Relaxed structures: Fe5Ir

In Fe5Ir, every Fe atom was replaced by Cu or Ru. Each began in the structure of Fe5Ir, and the atoms and the lattice relaxed within its symmetry.

Fe5Ir (Cmmm), spin-polarized, relaxed in N12 (VASP):
{"group": "Cmmm", "cell": {"a": 4.046, "b": 8.63, "c": 4.047}, "sites": [["Fe", "2a", 0, 0, 0], ["Fe", "4i", 0, 0.3294, 0], ["Fe", "4j", 0, 0.1698, 0.5], ["Ir", "2c", 0, 0.5, 0.5]]}

Cu5Ir (Cmmm), relaxed in N12 (VASP):
{"group": "Cmmm", "cell": {"a": 3.72, "b": 10.674, "c": 3.643}, "sites": [["Cu", "2a", 0, 0, 0], ["Cu", "4i", 0, 0.3308, 0], ["Cu", "4j", 0, 0.1693, 0.5], ["Ir", "2c", 0, 0.5, 0.5]]}

Ru5Ir (Cmmm), relaxed in N12 (VASP):
{"group": "Cmmm", "cell": {"a": 3.787, "b": 11.349, "c": 3.786}, "sites": [["Ir", "2c", 0, 0.5, 0.5], ["Ru", "2a", 0, 0, 0], ["Ru", "4i", 0, 0.3325, 0], ["Ru", "4j", 0, 0.1676, 0.5]]}

Ru5Ir (Cmmm), held on the lattice of Fe5Ir, relaxed in PBEsol (VASP):
{"group": "Cmmm", "cell": {"a": 4.042, "b": 8.641, "c": 4.043}, "sites": [["Ir", "2c", 0, 0.5, 0.5], ["Ru", "2a", 0, 0, 0], ["Ru", "4i", 0, 0.331, 0], ["Ru", "4j", 0, 0.1688, 0.5]]}

Ru5Ir (Cmmm), held on the lattice of Fe5Ir, relaxed in N12 (VASP):
{"group": "Cmmm", "cell": {"a": 4.046, "b": 8.63, "c": 4.047}, "sites": [["Ir", "2c", 0, 0.5, 0.5], ["Ru", "2a", 0, 0, 0], ["Ru", "4i", 0, 0.3314, 0], ["Ru", "4j", 0, 0.1682, 0.5]]}
